Relaxed structures: BaIr4Ge6

Films of BaIr4Ge6 with (001) faces were cut to different thicknesses. Each has the bulk's composition, and bare surfaces. Indices refer to the conventional cell of the ordered crystal (I-42m). The in-plane lattice was held at the bulk's, and all atoms relaxed.

BaIr4Ge6 (I-42m), relaxed in r2SCAN+rVV10+SOC:
{"group": "I-42m", "cell": {"a": 6.727, "c": 8.946}, "sites": [["Ba", "2a", 0, 0, 0], ["Ge", "4c", 0, 0.5, 0], ["Ge", "8i", 0.1758, 0.1758, 0.3075], ["Ir", "8i", 0.1739, 0.1739, 0.5908]]}

The (001) surface of BaIr4Ge6 (I-42m), 4.5 Å film, relaxed in r2SCAN:
11
Lattice="6.7521 0 0 0 6.7521 0 0 0 16.468" pbc="T T F"
Ge 0.972 0.972 6.344
Ge 5.78 5.78 6.344
Ir 5.516 1.236 7.67
Ir 1.236 5.516 7.67
Ge 3.376 0 8.234
Ge 0 3.376 8.234
Ba 3.376 3.376 8.234
Ir 1.236 1.236 8.798
Ir 5.516 5.516 8.798
Ge 5.78 0.972 10.124
Ge 0.972 5.78 10.124

The (001) surface of BaIr4Ge6 (I-42m), 4.5 Å film, relaxed in PBEsol:
11
Lattice="6.7103 0 0 0 6.7103 0 0 0 16.468" pbc="T T F"
Ge 0.976 0.976 6.346
Ge 5.734 5.734 6.346
Ir 5.479 1.231 7.66
Ir 1.231 5.479 7.66
Ge 3.355 0 8.234
Ge 0 3.355 8.234
Ba 3.355 3.355 8.234
Ir 1.231 1.231 8.808
Ir 5.479 5.479 8.808
Ge 5.734 0.976 10.122
Ge 0.976 5.734 10.122

The (001) surface of BaIr4Ge6 (I-42m), 4.5 Å film, relaxed in r2SCAN+rVV10+SOC:
11
Lattice="6.7287 0 0 0 6.7287 0 0 0 16.468" pbc="T T F"
Ge 0.975 0.975 6.336
Ge 5.754 5.754 6.336
Ir 5.503 1.225 7.661
Ir 1.225 5.503 7.661
Ge 3.364 0 8.234
Ge 0 3.364 8.234
Ba 3.364 3.364 8.234
Ir 1.225 1.225 8.807
Ir 5.503 5.503 8.807
Ge 5.754 0.975 10.132
Ge 0.975 5.754 10.132

The (001) surface of BaIr4Ge6 (I-42m), 9.0 Å film, relaxed in r2SCAN:
22
Lattice="6.7521 0 0 0 6.7521 0 0 0 20.9463" pbc="T T F"
Ge 0.959 0.959 6.354
Ge 5.793 5.793 6.354
Ba 3.376 3.376 6.959
Ir 5.618 1.134 7.738
Ir 1.134 5.618 7.738
Ge 3.376 0 8.212
Ge 0 3.376 8.212
Ir 1.343 1.343 8.966
Ir 5.409 5.409 8.966
Ge 5.797 0.955 10.16
Ge 0.955 5.797 10.16
Ge 2.421 2.421 10.786
Ge 4.331 4.331 10.786
Ir 4.719 2.033 11.98
Ir 2.033 4.719 11.98
Ge 3.376 0 12.734
Ge 0 3.376 12.734
Ir 2.242 2.242 13.208
Ir 4.51 4.51 13.208
Ba 0 0 13.987
Ge 4.336 2.417 14.592
Ge 2.417 4.336 14.592

The (001) surface of BaIr4Ge6 (I-42m), 9.0 Å film, relaxed in PBEsol:
22
Lattice="6.7103 0 0 0 6.7103 0 0 0 20.9463" pbc="T T F"
Ge 0.969 0.969 6.348
Ge 5.741 5.741 6.348
Ba 3.355 3.355 7.102
Ir 5.575 1.135 7.723
Ir 1.135 5.575 7.723
Ge 3.355 0 8.203
Ge 0 3.355 8.203
Ir 1.32 1.32 8.964
Ir 5.39 5.39 8.964
Ge 5.743 0.968 10.153
Ge 0.968 5.743 10.153
Ge 2.388 2.388 10.793
Ge 4.323 4.323 10.793
Ir 4.675 2.035 11.982
Ir 2.035 4.675 11.982
Ge 3.355 0 12.744
Ge 0 3.355 12.744
Ir 2.22 2.22 13.223
Ir 4.49 4.49 13.223
Ba 0 0 13.845
Ge 4.325 2.386 14.599
Ge 2.386 4.325 14.599

The (001) surface of BaIr4Ge6 (I-42m), 9.0 Å film, relaxed in r2SCAN+rVV10+SOC:
22
Lattice="6.7287 0 0 0 6.7287 0 0 0 20.9463" pbc="T T F"
Ge 0.961 0.961 6.357
Ge 5.768 5.768 6.357
Ba 3.364 3.364 6.977
Ir 5.596 1.133 7.739
Ir 1.133 5.596 7.739
Ge 3.364 0 8.224
Ge 0 3.364 8.224
Ir 1.332 1.332 8.968
Ir 5.396 5.396 8.968
Ge 5.776 0.953 10.164
Ge 0.953 5.776 10.164
Ge 2.411 2.411 10.782
Ge 4.317 4.317 10.782
Ir 4.697 2.032 11.978
Ir 2.032 4.697 11.978
Ge 3.364 0 12.722
Ge 0 3.364 12.722
Ir 2.232 2.232 13.207
Ir 4.497 4.497 13.207
Ba 0 0 13.969
Ge 4.325 2.404 14.589
Ge 2.404 4.325 14.589

The (001) surface of BaIr4Ge6 (I-42m), 13.4 Å film, relaxed in r2SCAN:
33
Lattice="6.7521 0 0 0 6.7521 0 0 0 25.4246" pbc="T T F"
Ge 0.937 0.937 6.376
Ge 5.815 5.815 6.376
Ba 3.376 3.376 6.657
Ir 5.478 1.274 7.613
Ir 1.274 5.478 7.613
Ge 3.376 0 8.044
Ge 0 3.376 8.044
Ir 1.128 1.128 9.062
Ir 5.624 5.624 9.062
Ge 5.517 1.235 9.988
Ge 1.235 5.517 9.988
Ge 2.254 2.254 10.811
Ge 4.498 4.498 10.811
Ir 4.529 2.223 11.937
Ir 2.223 4.529 11.937
Ba 0 0 12.712
Ge 3.376 0 12.712
Ge 0 3.376 12.712
Ir 2.223 2.223 13.487
Ir 4.529 4.529 13.487
Ge 4.498 2.254 14.613
Ge 2.254 4.498 14.613
Ge 1.235 1.235 15.436
Ge 5.517 5.517 15.436
Ir 5.624 1.128 16.362
Ir 1.128 5.624 16.362
Ge 3.376 0 17.38
Ge 0 3.376 17.38
Ir 1.274 1.274 17.812
Ir 5.478 5.478 17.812
Ba 3.376 3.376 18.767
Ge 5.815 0.937 19.049
Ge 0.937 5.815 19.049

The (001) surface of BaIr4Ge6 (I-42m), 13.4 Å film, relaxed in PBEsol:
33
Lattice="6.7103 0 0 0 6.7103 0 0 0 25.4246" pbc="T T F"
Ge 0.944 0.944 6.373
Ge 5.766 5.766 6.373
Ba 3.355 3.355 6.914
Ir 5.439 1.271 7.615
Ir 1.271 5.439 7.615
Ge 3.355 0 8.085
Ge 0 3.355 8.085
Ir 1.118 1.118 9.049
Ir 5.592 5.592 9.049
Ge 5.481 1.229 10.002
Ge 1.229 5.481 10.002
Ge 2.235 2.235 10.816
Ge 4.475 4.475 10.816
Ir 4.504 2.207 11.949
Ir 2.207 4.504 11.949
Ba 0 0 12.712
Ge 3.355 0 12.712
Ge 0 3.355 12.712
Ir 2.207 2.207 13.475
Ir 4.504 4.504 13.475
Ge 4.475 2.235 14.608
Ge 2.235 4.475 14.608
Ge 1.229 1.229 15.423
Ge 5.481 5.481 15.423
Ir 5.592 1.118 16.376
Ir 1.118 5.592 16.376
Ge 3.355 0 17.34
Ge 0 3.355 17.34
Ir 1.271 1.271 17.81
Ir 5.439 5.439 17.81
Ba 3.355 3.355 18.511
Ge 5.766 0.944 19.052
Ge 0.944 5.766 19.052

The (001) surface of BaIr4Ge6 (I-42m), 13.4 Å film, relaxed in r2SCAN+rVV10+SOC:
33
Lattice="6.7287 0 0 0 6.7287 0 0 0 25.4246" pbc="T T F"
Ge 0.939 0.939 6.367
Ge 5.79 5.79 6.367
Ba 3.364 3.364 6.792
Ir 5.471 1.258 7.626
Ir 1.258 5.471 7.626
Ge 3.364 0 8.098
Ge 0 3.364 8.098
Ir 1.144 1.144 9.055
Ir 5.584 5.584 9.055
Ge 5.509 1.22 10.002
Ge 1.22 5.509 10.002
Ge 2.258 2.258 10.82
Ge 4.471 4.471 10.82
Ir 4.524 2.204 11.95
Ir 2.204 4.524 11.95
Ba 0 0 12.712
Ge 3.364 0 12.712
Ge 0 3.364 12.712
Ir 2.204 2.204 13.475
Ir 4.524 4.524 13.475
Ge 4.471 2.258 14.605
Ge 2.258 4.471 14.605
Ge 1.22 1.22 15.422
Ge 5.509 5.509 15.422
Ir 5.584 1.144 16.37
Ir 1.144 5.584 16.37
Ge 3.364 0 17.327
Ge 0 3.364 17.327
Ir 1.258 1.258 17.799
Ir 5.471 5.471 17.799
Ba 3.364 3.364 18.632
Ge 5.79 0.939 19.057
Ge 0.939 5.79 19.057
